Relaxed structures: Ga2AlP2As

In Ga2AlP2As, every As atom was replaced by N or Sb. Each began in the structure of Ga2AlP2As, and the atoms and the lattice relaxed within its symmetry.

Ga2AlP2As (I-4m2), relaxed in LDA (GPAW):
{"group": "I-4m2", "cell": {"a": 3.896, "c": 16.448}, "sites": [["Al", "2a", 0, 0, 0], ["As", "2c", 0, 0.5, 0.25], ["Ga", "4e", 0, 0, 0.3371], ["P", "4f", 0, 0.5, 0.5809]]}

Ga2AlP2As (I-4m2), relaxed in r2SCAN (GPAW):
{"group": "I-4m2", "cell": {"a": 3.926, "c": 16.596}, "sites": [["Al", "2a", 0, 0, 0], ["As", "2c", 0, 0.5, 0.25], ["Ga", "4e", 0, 0, 0.337], ["P", "4f", 0, 0.5, 0.5809]]}

Ga2AlP2N (I-4m2), relaxed in LDA (GPAW):
{"group": "I-4m2", "cell": {"a": 3.631, "c": 15.297}, "sites": [["Al", "2a", 0, 0, 0], ["Ga", "4e", 0, 0, 0.3139], ["N", "2c", 0, 0.5, 0.25], ["P", "4f", 0, 0.5, 0.5927]]}

Ga2AlP2N (I-4m2), relaxed in r2SCAN (GPAW):
{"group": "I-4m2", "cell": {"a": 3.662, "c": 15.401}, "sites": [["Al", "2a", 0, 0, 0], ["Ga", "4e", 0, 0, 0.3142], ["N", "2c", 0, 0.5, 0.25], ["P", "4f", 0, 0.5, 0.5926]]}

Ga2AlP2Sb (I-4m2), relaxed in LDA (GPAW):
{"group": "I-4m2", "cell": {"a": 3.997, "c": 16.809}, "sites": [["Al", "2a", 0, 0, 0], ["Ga", "4e", 0, 0, 0.345], ["P", "4f", 0, 0.5, 0.5766], ["Sb", "2c", 0, 0.5, 0.25]]}

Ga2AlP2Sb (I-4m2), relaxed in r2SCAN (GPAW):
{"group": "I-4m2", "cell": {"a": 4.033, "c": 16.999}, "sites": [["Al", "2a", 0, 0, 0], ["Ga", "4e", 0, 0, 0.3451], ["P", "4f", 0, 0.5, 0.5765], ["Sb", "2c", 0, 0.5, 0.25]]}

Ga2AlP2Sb (I-4m2), held on the lattice of Ga2AlP2As, relaxed in LDA (GPAW):
{"group": "I-4m2", "cell": {"a": 3.896, "c": 16.448}, "sites": [["Al", "2a", 0, 0, 0], ["Ga", "4e", 0, 0, 0.3454], ["P", "4f", 0, 0.5, 0.5765], ["Sb", "2c", 0, 0.5, 0.25]]}

Ga2AlP2Sb (I-4m2), held on the lattice of Ga2AlP2As, relaxed in r2SCAN (GPAW):
{"group": "I-4m2", "cell": {"a": 3.926, "c": 16.596}, "sites": [["Al", "2a", 0, 0, 0], ["Ga", "4e", 0, 0, 0.3455], ["P", "4f", 0, 0.5, 0.5765], ["Sb", "2c", 0, 0.5, 0.25]]}
